Relaxed structures: ScInSi2O7

One point defect at a time was put into ScInSi2O7: O vacancy (site 3 of 4); Si vacancy; In interstitial. The perfect cell has 33 atoms. Its lattice was held, and the atoms relaxed.

A neutral Si vacancy in ScInSi2O7 (C2), 33-atom cell, spin-polarized, relaxed in r2SCAN:
32
Lattice="5.5464 0 4.58 4.3418 4.2862 -4.5809 -4.3418 4.2862 4.5809" pbc="T T T"
O 3.89 3.241 -2.665
Si 2.598 3.958 -2.051
O 3.184 5.34 -1.357
O 6.045 4.355 -1.234
O 1.893 3.009 -0.904
O 1.59 6.463 -0.124
In 3.248 1.669 0.104
Sc 6.344 2.746 0.084
O 1.333 1.736 1.004
O 4.532 3.13 1.087
O 4.783 5.804 1.096
O 7.042 4.278 1.393
O 0.326 4.431 1.361
Si 4.315 4.506 1.956
O 2.729 4.715 2.184
Si 1.231 4.458 2.71
O -1.523 4.27 3.356
O 4.994 4.47 3.426
O 4.273 1.381 3.579
O 1.102 3.093 3.584
O 0.831 5.691 3.695
O 3.834 7.301 3.657
Sc -0.736 2.687 4.486
In 2.337 1.663 4.624
Sc 5.475 2.845 4.594
In 5.091 6.136 4.917
O 3.596 2.988 5.627
O 3.12 5.583 5.71
O -0.627 4.261 5.891
Si 3.116 4.215 6.587
O 1.633 3.907 7.133
Si 0.074 4.254 7.35

A neutral In interstitial in ScInSi2O7 (C2), 33-atom cell, spin-polarized, relaxed in r2SCAN:
34
Lattice="5.5464 0 4.58 4.3418 4.2862 -4.5809 -4.3418 4.2862 4.5809" pbc="T T T"
Si 5.334 4.427 -2.644
O 3.764 4.385 -2.245
Si 2.199 4.445 -1.827
O 6.113 4.304 -1.24
O 2.031 5.791 -0.958
O 1.703 3.191 -0.945
Sc 3.336 7.064 0.096
In 3.17 1.963 0.48
O 4.46 5.579 1.026
O 1.437 7.474 0.995
O 1.19 1.524 1.128
O 4.973 2.892 1.232
O 6.978 4.388 1.348
O 0.443 4.248 1.372
Si 4.404 4.243 1.919
O 2.863 3.616 2.019
In -0.565 6.112 2.518
Si 1.431 4.069 2.641
O -1.493 4.11 3.268
O 4.891 4.455 3.433
O 1.625 5.48 3.358
O 4.343 1.318 3.634
O 0.921 2.939 3.685
O 3.978 7.253 3.721
In 5.665 6.183 4.403
In 2.229 1.616 4.598
Sc 5.471 2.782 4.576
Sc 2.237 6.86 4.657
O 3.551 2.918 5.521
O -0.538 4.356 5.932
O 3.055 5.5 5.899
Si 3.079 4.043 6.576
O 1.626 3.642 7.157
Si 0.114 4.224 7.398
